Crystal record: C26H12Te8 (P-1)

C26H12Te8 was modelled from C26H12S8 (P-1) by replacing S by Te.

Structure relaxed by rVV10 in our DFT code. Also run on that structure: the hybrid HSE06+D3(BJ) (VASP).

Computing times, on virtual CPUs of a shared AMD EPYC server
Method | k-points | One run
rVV10 (our DFT code) | 4×2×2 | 66 s on 8 CPUs
mBEEF (VASP) | 4×2×2 | not given
DD-RSH-CAM (VASP) | 2×1×1 | not given
HSE06+D3(BJ) (VASP) | 2×1×1 | not given
One run is the wall time to compute the 92-atom cell from scratch, at fixed geometry with those k-points, plus any analysis of its bands, orbitals and charges, which differs between methods. One run of DD-RSH-CAM (VASP) leaves out the run for its permittivity.

An atom moved by 3.5 Å as the cell relaxed, so its bonds may not be those that it was built with. The cell's proportions changed by 22% as it relaxed. Spin-orbit coupling is left out of the properties listed below, though the crystal holds Te. The formation energy's elemental references include diamond-cubic C.

The crystal is triclinic (P-1). Its primitive cell in POSCAR format:
C26H12Te8
1.0
6.5226 0.155 0.4452
-0.1206 13.489 -0.0242
-0.9427 -4.7159 16.6176
H C Te
24 52 16
Direct
0.2388 0.4805 0.81
0.7612 0.5195 0.19
0.3425 0.335 0.6844
0.6575 0.665 0.3156
0.094 0.1888 0.6359
0.906 0.8112 0.3641
0.61 0.1795 0.8305
0.39 0.8205 0.1695
0.3763 0.1089 0.9068
0.6237 0.8911 0.0932
0.1853 0.0714 0.0259
0.8147 0.9286 0.9741
0.6716 0.6559 0.1064
0.3284 0.3441 0.8936
0.319 0.6944 0.0515
0.681 0.3056 0.9485
0.3098 0.7101 0.9098
0.6902 0.2899 0.0902
0.9374 0.6108 0.7679
0.0626 0.3892 0.2321
0.1667 0.5592 0.6608
0.8333 0.4408 0.3392
0.4779 0.4792 0.5832
0.5221 0.5208 0.4168
0.1445 0.415 0.7817
0.8555 0.585 0.2183
0.1961 0.3363 0.7154
0.8039 0.6637 0.2846
0.0559 0.2536 0.6879
0.9441 0.7464 0.3121
0.8768 0.2541 0.7305
0.1232 0.7459 0.2695
0.7115 0.1828 0.7136
0.2885 0.8172 0.2864
0.5841 0.1522 0.7659
0.4159 0.8478 0.2341
0.4205 0.0824 0.7354
0.5795 0.9176 0.2646
0.402 0.0482 0.652
0.598 0.9518 0.348
0.1157 0.9828 0.7388
0.8843 0.0172 0.2612
0.2688 0.045 0.7826
0.7312 0.955 0.2174
0.2604 0.063 0.8683
0.7396 0.937 0.1317
0.105 0.0193 0.9016
0.895 0.9807 0.0984
0.0748 0.0241 0.9846
0.9252 0.9759 0.0154
0.6426 0.6639 0.0466
0.3574 0.3361 0.9534
0.4597 0.6844 0.0158
0.5403 0.3156 0.9842
0.4542 0.6929 0.9355
0.5458 0.3071 0.0645
0.632 0.6798 0.8904
0.368 0.3202 0.1096
0.6533 0.6893 0.8104
0.3467 0.3107 0.1896
0.8087 0.6563 0.7551
0.1913 0.3437 0.2449
0.8013 0.684 0.6806
0.1987 0.316 0.3194
0.6344 0.7453 0.6704
0.3656 0.2547 0.3296
0.9154 0.695 0.5492
0.0846 0.305 0.4508
0.9513 0.6567 0.6154
0.0487 0.3433 0.3846
0.1304 0.5932 0.6119
0.8696 0.4068 0.3881
0.2564 0.5733 0.5453
0.7436 0.4267 0.4547
0.4375 0.511 0.533
0.5625 0.489 0.467
0.8582 0.3913 0.8274
0.1418 0.6087 0.1726
0.612 0.1165 0.593
0.388 0.8835 0.407
0.1543 0.9496 0.6142
0.8457 0.0504 0.3858
0.9046 0.9366 0.8113
0.0954 0.0634 0.1887
0.879 0.6535 0.9631
0.121 0.3465 0.0369
0.4264 0.7748 0.7654
0.5736 0.2252 0.2346
0.6504 0.7876 0.5631
0.3496 0.2124 0.4369
0.137 0.6457 0.4592
0.863 0.3543 0.5408

Method | Band gap (eV) | Formation energy (eV/atom) | Volume per atom (Å³) | Harmonic-mean electron mass (m_e)
rVV10 | 1.15 | 0.262 | 15.95 | 2.006
HSE06+D3(BJ) | 1.85 | n/a | n/a | n/a

In rVV10 the gap is nearly direct; the valence edge is mainly C p and Te p; the conduction edge is mainly C p and Te p. r2SCAN+D3(BJ) in our DFT code has no result, as its relaxation didn't settle in 14 steps. The hybrid HSE06+D3(BJ) in our DFT code has no result, as its relaxation didn't settle in 14 steps.

In rVV10 it is unstable against its elements.